Relaxed structures: BeBr2

In BeBr2, a fraction x of the Br atoms was replaced by I. Every composition used one cell of 6 atoms with 4 of these sites, and the atoms and the lattice relaxed.

Be2I3Br (Cm), relaxed in r2SCAN+D3(BJ):
{"group": "Cm", "cell": {"a": 12.736, "b": 5.887, "c": 5.945, "beta": 117.47}, "sites": [["Be", "4b", 0.0021, 0.2565, 0.0067], ["Br", "2a", 0.1052, 0.5, 0.3071], ["I", "2a", 0.1238, 0, 0.9092], ["I", "2a", 0.3821, 0, 0.6533], ["I", "2a", 0.3846, 0.5, 0.117]]}

BeI2 (Ibam), relaxed in PBE+D3(BJ):
{"group": "Ibam", "cell": {"a": 5.936, "b": 11.266, "c": 5.962}, "sites": [["Be", "4a", 0, 0, 0.25], ["I", "8j", 0.2258, 0.1191, 0]]}
